Relaxed structures: ZnGa2O4

A uniaxial stress strained ZnGa2O4 along [110]. Positive strain is tensile. The atoms and the rest of the lattice relaxed, so that the only stress is the imposed one.

ZnGa2O4 (Fd-3m), -1.5% uniaxial strain along [110], relaxed in HSE06 (our DFT code):
{"group": "Imma", "cell": {"a": 5.806, "b": 5.895, "c": 8.408}, "sites": [["Ga", "4a", 0, 0, 0], ["Ga", "4c", 0.25, 0.25, 0.25], ["O", "8h", 0, 0.0227, 0.2368], ["O", "8i", 0.2279, 0.25, 0.0128], ["Zn", "4e", 0, 0.25, 0.6266]]}

ZnGa2O4 (Fd-3m), -1.5% uniaxial strain along [110], relaxed in PBEsol (our DFT code):
{"group": "Imma", "cell": {"a": 5.808, "b": 5.899, "c": 8.413}, "sites": [["Ga", "4a", 0, 0, 0], ["Ga", "4c", 0.25, 0.25, 0.25], ["O", "8h", 0, 0.0214, 0.2373], ["O", "8i", 0.2291, 0.25, 0.0123], ["Zn", "4e", 0, 0.25, 0.6267]]}

ZnGa2O4 (Fd-3m), -1.5% uniaxial strain along [110], relaxed in r2SCAN (our DFT code):
{"group": "Imma", "cell": {"a": 5.801, "b": 5.89, "c": 8.401}, "sites": [["Ga", "4a", 0, 0, 0], ["Ga", "4c", 0.25, 0.25, 0.25], ["O", "8h", 0, 0.022, 0.237], ["O", "8i", 0.2285, 0.25, 0.0126], ["Zn", "4e", 0, 0.25, 0.6267]]}

ZnGa2O4 (Fd-3m), -1.5% uniaxial strain along [110], relaxed in BEEF-vdW (VASP):
{"group": "Imma", "cell": {"a": 5.907, "b": 5.995, "c": 8.556}, "sites": [["Ga", "4a", 0, 0, 0], ["Ga", "4c", 0.25, 0.25, 0.25], ["O", "8h", 0, 0.0227, 0.2369], ["O", "8i", 0.2278, 0.25, 0.0127], ["Zn", "4e", 0, 0.25, 0.6264]]}

ZnGa2O4 (Fd-3m), +1.5% uniaxial strain along [110], relaxed in HSE06 (our DFT code):
{"group": "Imma", "cell": {"a": 5.894, "b": 5.983, "c": 8.263}, "sites": [["Ga", "4a", 0, 0, 0], ["Ga", "4d", 0.25, 0.25, 0.75], ["O", "8h", 0, 0.0254, 0.761], ["O", "8i", 0.2252, 0.25, 0.9894], ["Zn", "4e", 0, 0.25, 0.3734]]}

ZnGa2O4 (Fd-3m), +1.5% uniaxial strain along [110], relaxed in PBEsol (our DFT code):
{"group": "Imma", "cell": {"a": 5.896, "b": 5.985, "c": 8.267}, "sites": [["Ga", "4a", 0, 0, 0], ["Ga", "4d", 0.25, 0.25, 0.75], ["O", "8h", 0, 0.0242, 0.7603], ["O", "8i", 0.2263, 0.25, 0.9901], ["Zn", "4e", 0, 0.25, 0.3733]]}

ZnGa2O4 (Fd-3m), +1.5% uniaxial strain along [110], relaxed in r2SCAN (our DFT code):
{"group": "Imma", "cell": {"a": 5.888, "b": 5.977, "c": 8.254}, "sites": [["Ga", "4a", 0, 0, 0], ["Ga", "4c", 0.25, 0.25, 0.25], ["O", "8h", 0, 0.0248, 0.2394], ["O", "8i", 0.2257, 0.25, 0.0102], ["Zn", "4e", 0, 0.25, 0.6267]]}

ZnGa2O4 (Fd-3m), +1.5% uniaxial strain along [110], relaxed in BEEF-vdW (VASP):
{"group": "Imma", "cell": {"a": 5.999, "b": 6.087, "c": 8.406}, "sites": [["Ga", "4a", 0, 0, 0], ["Ga", "4c", 0.25, 0.25, 0.25], ["O", "8h", 0, 0.0252, 0.239], ["O", "8i", 0.2253, 0.25, 0.0106], ["Zn", "4e", 0, 0.25, 0.6263]]}

ZnGa2O4 (Fd-3m), +3% uniaxial strain along [110], relaxed in HSE06 (our DFT code):
{"group": "Imma", "cell": {"a": 5.895, "b": 6.071, "c": 8.19}, "sites": [["Ga", "4a", 0, 0, 0], ["Ga", "4d", 0.25, 0.25, 0.75], ["O", "8h", 0, 0.0268, 0.7602], ["O", "8i", 0.2242, 0.25, 0.9908], ["Zn", "4e", 0, 0.25, 0.3719]]}

ZnGa2O4 (Fd-3m), +3% uniaxial strain along [110], relaxed in PBEsol (our DFT code):
{"group": "Imma", "cell": {"a": 5.895, "b": 6.074, "c": 8.193}, "sites": [["Ga", "4a", 0, 0, 0], ["Ga", "4d", 0.25, 0.25, 0.75], ["O", "8h", 0, 0.0257, 0.7594], ["O", "8i", 0.2252, 0.25, 0.9914], ["Zn", "4e", 0, 0.25, 0.3718]]}

ZnGa2O4 (Fd-3m), +3% uniaxial strain along [110], relaxed in r2SCAN (our DFT code):
{"group": "Imma", "cell": {"a": 5.889, "b": 6.066, "c": 8.18}, "sites": [["Ga", "4a", 0, 0, 0], ["Ga", "4d", 0.25, 0.25, 0.75], ["O", "8h", 0, 0.0264, 0.7597], ["O", "8i", 0.2247, 0.25, 0.9912], ["Zn", "4e", 0, 0.25, 0.3717]]}

ZnGa2O4 (Fd-3m), +3% uniaxial strain along [110], relaxed in BEEF-vdW (VASP):
{"group": "Imma", "cell": {"a": 6.001, "b": 6.177, "c": 8.332}, "sites": [["Ga", "4a", 0, 0, 0], ["Ga", "4d", 0.25, 0.25, 0.75], ["O", "8h", 0, 0.0266, 0.7602], ["O", "8i", 0.2244, 0.25, 0.9906], ["Zn", "4e", 0, 0.25, 0.3724]]}

ZnGa2O4 (Fd-3m), +3% uniaxial strain along [110], other dimensions held, relaxed in HSE06 (our DFT code):
{"group": "Imma", "cell": {"a": 5.894, "b": 6.071, "c": 8.336}, "sites": [["Ga", "4a", 0, 0, 0], ["Ga", "4d", 0.25, 0.25, 0.75], ["O", "8h", 0, 0.026, 0.7619], ["O", "8i", 0.2252, 0.25, 0.9891], ["Zn", "4e", 0, 0.25, 0.3722]]}

ZnGa2O4 (Fd-3m), +3% uniaxial strain along [110], other dimensions held, relaxed in PBEsol (our DFT code):
{"group": "Imma", "cell": {"a": 5.897, "b": 6.074, "c": 8.339}, "sites": [["Ga", "4a", 0, 0, 0], ["Ga", "4d", 0.25, 0.25, 0.75], ["O", "8h", 0, 0.0248, 0.7612], ["O", "8i", 0.2262, 0.25, 0.9897], ["Zn", "4e", 0, 0.25, 0.3721]]}

ZnGa2O4 (Fd-3m), +3% uniaxial strain along [110], other dimensions held, relaxed in r2SCAN (our DFT code):
{"group": "Imma", "cell": {"a": 5.889, "b": 6.066, "c": 8.328}, "sites": [["Ga", "4a", 0, 0, 0], ["Ga", "4d", 0.25, 0.25, 0.75], ["O", "8h", 0, 0.0255, 0.7615], ["O", "8i", 0.2257, 0.25, 0.9895], ["Zn", "4e", 0, 0.25, 0.372]]}

ZnGa2O4 (Fd-3m), +3% uniaxial strain along [110], other dimensions held, relaxed in BEEF-vdW (VASP):
{"group": "Imma", "cell": {"a": 5.997, "b": 6.177, "c": 8.481}, "sites": [["Ga", "4a", 0, 0, 0], ["Ga", "4d", 0.25, 0.25, 0.75], ["O", "8h", 0, 0.0258, 0.7619], ["O", "8i", 0.2254, 0.25, 0.9891], ["Zn", "4e", 0, 0.25, 0.3725]]}
